Computed properties of BaPbH6 (R-3m)

This crystal was built from BaPbF6 (R-3m) by replacing F by H.

We optimised the atoms and lattice with plane-wave PBEsol in VASP, keeping the symmetry. For comparison we relaxed it with the machine-learned potential SevenNet-0.

Computing times, on virtual CPUs of a shared server
Method | k-points | One run
PBEsol (VASP) | 7×7×7 | 50 s on 1 CPU
SCAN (VASP) | 7×7×7 | 3.5 min on 1 CPU
SevenNet-0 | n/a | under 1 s on 1 CPU
One run is the wall time to compute the 8-atom cell from scratch, at fixed geometry with those k-points, plus any analysis of its bands, orbitals and charges, which differs between methods.

The density of states is a broadened average over interpolated bands, and can be 20% or more from the value at the Fermi level itself. The orbitals' densities at the program's own Fermi level add up to more than the PBEsol density of states. Two such values in three are over 10% too low, and some by half.

The crystal is trigonal (R-3m). Its primitive cell in JSON:
{"lattice_angstrom": [[3.6201, 2.0901, 2.3205], [-3.6201, 2.0901, 2.3205], [0.0, -4.1802, 2.3205]], "species": ["H", "H", "H", "H", "H", "H", "Ba", "Pb"], "fractional": [[0.7021, 0.7021, 0.0658], [0.7021, 0.0658, 0.7021], [0.2979, 0.9342, 0.2979], [0.2979, 0.2979, 0.9342], [0.9342, 0.2979, 0.2979], [0.0658, 0.7021, 0.7021], [0.5, 0.5, 0.5], [0.0, 0.0, 0.0]]}

Property | PBEsol | SevenNet-0
Formation energy (eV/atom) | 0.135 | 0.022
Volume per atom (Å³) | 13.17 | 13.80
Bulk modulus (GPa) | 34 | n/a
Density of states at E_F (states/eV per atom) | 0.03 | n/a
Shear modulus (GPa) | 12 | n/a
Highest phonon at Γ (cm⁻¹) | 1373 | 1484

It has no band gap in PBEsol, and the states at the Fermi level are mainly H s.

At 0 K, PBEsol finds it unstable, with imaginary vibration at the zone centre (down to 194i cm⁻¹). In PBEsol it is unstable against its elements.